Computed properties of CsK4 (C2/m)

This crystal was derived from CsRb4 (C2/m; itself made from Rb by substitution) by replacing Rb by K.

The geometry is from LDA (420 eV cutoff) under symmetry constraints. Values from the machine-learned potential PET-OMAD-S and r2SCAN follow a separate relaxation.

Computing times, on virtual CPUs of a shared Intel Xeon (Granite Rapids) server
Method | k-points | One run
LDA | 5×5×7 | 90 s on 1 CPU
r2SCAN | 5×5×7 | 2.2 min on 1 CPU
PET-OMAD-S | n/a | under 1 s on 1 CPU
One run is the wall time to compute the 5-atom cell from scratch, at fixed geometry with those k-points, plus any analysis of its bands, orbitals and charges, which differs between methods.

The density of states is a broadened average over interpolated bands, and can be 20% or more from the value at the Fermi level itself.

The crystal is monoclinic (C2/m). Its primitive cell in extended XYZ format, in Å:
5
Lattice="10.6653 -3.6784 -0.0464 10.6653 3.6784 -0.0464 -0.5499 0 4.4584" pbc="T T T"
K 14.653 0 3.504
K 6.127 0 0.862
K 18.802 0 2.343
K 1.978 0 2.022
Cs 10.665 0 -0.046

Method | Formation energy (eV/atom) | Volume per atom (Å³) | Density of states at E_F (states/eV per atom) | Highest phonon at Γ (cm⁻¹)
LDA | 0.006 | 69.93 | 0.78 | 76
PET-OMAD-S | 0.004 | 76.76 | n/a | 92
r2SCAN | 0.008 | 84.34 | 0.71 | 70

It has no band gap in LDA. With 6×6×10 k-points in place of 5×5×7, LDA gives a density of states at E_F of 0.88 states/eV per atom.

At 0 K, LDA finds almost no stiffness against one strain, though r2SCAN finds no imaginary vibration at the zone centre.